Relaxed structures: Pb7S5Te2

A uniaxial stress strained Pb7S5Te2 along [010]. Positive strain is tensile. Indices refer to the conventional cell of the ordered crystal (C2/m). The atoms and the rest of the lattice relaxed, so that the only stress is the imposed one.

Pb7S5Te2 (C2/m), -1.5% uniaxial strain along [010], relaxed in PBEsol:
{"group": "C2/m", "cell": {"a": 14.32, "b": 4.224, "c": 12.849, "beta": 95.59}, "sites": [["Pb", "2c", 0, 0, 0.5], ["Pb", "4i", 0.0756, 0.5, 0.7967], ["Pb", "4i", 0.1414, 0, 0.0675], ["Pb", "4i", 0.1957, 0.5, 0.3339], ["S", "2b", 0, 0.5, 0], ["S", "4i", 0.0567, 0, 0.2791], ["S", "4i", 0.219, 0, 0.8659], ["Te", "4i", 0.1545, 0.5, 0.5745]]}

Pb7S5Te2 (C2/m), -0.75% uniaxial strain along [010], relaxed in PBEsol:
{"group": "C2/m", "cell": {"a": 14.266, "b": 4.256, "c": 12.838, "beta": 95.76}, "sites": [["Pb", "2c", 0, 0, 0.5], ["Pb", "4i", 0.0756, 0.5, 0.7968], ["Pb", "4i", 0.1414, 0, 0.0676], ["Pb", "4i", 0.1957, 0.5, 0.3339], ["S", "2b", 0, 0.5, 0], ["S", "4i", 0.0567, 0, 0.279], ["S", "4i", 0.2191, 0, 0.866], ["Te", "4i", 0.1546, 0.5, 0.5746]]}

Pb7S5Te2 (C2/m), +0.75% uniaxial strain along [010], relaxed in PBEsol:
{"group": "C2/m", "cell": {"a": 14.16, "b": 4.321, "c": 12.816, "beta": 96.1}, "sites": [["Pb", "2c", 0, 0, 0.5], ["Pb", "4i", 0.0754, 0.5, 0.7971], ["Pb", "4i", 0.1415, 0, 0.0678], ["Pb", "4i", 0.1958, 0.5, 0.3337], ["S", "2b", 0, 0.5, 0], ["S", "4i", 0.0566, 0, 0.2787], ["S", "4i", 0.2192, 0, 0.866], ["Te", "4i", 0.1546, 0.5, 0.5747]]}

Pb7S5Te2 (C2/m), +1.5% uniaxial strain along [010], relaxed in PBEsol:
{"group": "C2/m", "cell": {"a": 14.109, "b": 4.353, "c": 12.804, "beta": 96.27}, "sites": [["Pb", "2c", 0, 0, 0.5], ["Pb", "4i", 0.0754, 0.5, 0.7972], ["Pb", "4i", 0.1415, 0, 0.0679], ["Pb", "4i", 0.1958, 0.5, 0.3337], ["S", "2b", 0, 0.5, 0], ["S", "4i", 0.0566, 0, 0.2786], ["S", "4i", 0.2192, 0, 0.8661], ["Te", "4i", 0.1546, 0.5, 0.5747]]}

Pb7S5Te2 (C2/m), +1.5% uniaxial strain along [010], other dimensions held, relaxed in PBEsol:
{"group": "C2/m", "cell": {"a": 14.217, "b": 4.353, "c": 12.824, "beta": 95.98}, "sites": [["Pb", "2c", 0, 0, 0.5], ["Pb", "4i", 0.0746, 0.5, 0.7971], ["Pb", "4i", 0.1419, 0, 0.0677], ["Pb", "4i", 0.1964, 0.5, 0.334], ["S", "2b", 0, 0.5, 0], ["S", "4i", 0.0571, 0, 0.2787], ["S", "4i", 0.2191, 0, 0.866], ["Te", "4i", 0.1543, 0.5, 0.5747]]}
